Computed properties of SrSbS2I (P21/m)

The starting structure is a calculated one from the Alexandria database (agm005010468).

How was it computed?
The geometry is from PBEsol (our DFT code, 420 eV cutoff) under symmetry constraints. Single-point runs followed with the hybrid HSE06 (VASP). Values from the machine-learned potential SevenNet-0 follow a separate relaxation.

Computing times, on virtual CPUs of a shared AMD EPYC server
Method | k-points | One run
PBEsol (our DFT code) | 4×5×3 | 46 s on 1 CPU
r2SCAN (VASP) | 4×5×3 | not given
TASK (VASP) | 4×5×3 | not given
HISS (our DFT code) | 2×3×2 | 95 s on 1 CPU
HSE06 (VASP) | 2×3×2 | not given
SevenNet-0 | n/a | under 1 s on 1 CPU
One run is the wall time to compute the 10-atom cell from scratch, at fixed geometry with those k-points, plus any analysis of its bands, orbitals and charges, which differs between methods. Semilocal runs correct the energies, forces and stresses of HISS (our DFT code) and HSE06 (VASP) for a coarse k-mesh, and a single run's time leaves them out.

Spin-orbit coupling is left out of the properties listed below, though the crystal holds I and Sb. The formation energy's elemental references include the I2 molecule and the S8 molecule. The HSE06 k-mesh is coarse, which can put its gap about 0.05 eV off.

Where are the atoms?
The crystal is monoclinic (P21/m). Its primitive cell in extended XYZ format, in Å:
10
Lattice="7.3273 0 0.0095 0 5.2443 0 -2.4309 0 8.4532" pbc="T T T"
S 6.652 3.933 0.701
S -1.755 1.311 7.762
S 5.456 3.933 5.536
S -0.56 1.311 2.927
Sr 0.422 3.933 3.669
Sr 4.475 1.311 4.794
Sb -1.021 3.933 7.797
Sb 5.918 1.311 0.666
I 3.478 3.933 2.572
I 1.418 1.311 5.891

Sr has 3 I at 3.25 to 3.58 and 4 S at 2.90 to 3.17 Å; Sb has 4 S at 2.42 to 2.72 Å.

What does the calculation predict?
Property | PBEsol | HSE06 | SevenNet-0
Band gap (eV) | 1.70 | 2.45 | n/a
Formation energy (eV/atom) | −1.152 | n/a | −1.132
Volume per atom (Å³) | 32.50 | n/a | 35.23
Harmonic-mean electron mass (m_e) | 0.334 | 0.333 | n/a
Harmonic-mean hole mass (m_e) | 0.75 | 0.71 | n/a
Highest TO phonon at Γ (cm⁻¹) | 342 | n/a | 317

In PBEsol the gap is indirect; the valence edge is mainly S p and I p; the conduction edge is mainly Sb p.

What is known of its stability?
At 0 K, PBEsol finds a vibration that is very soft or unstable.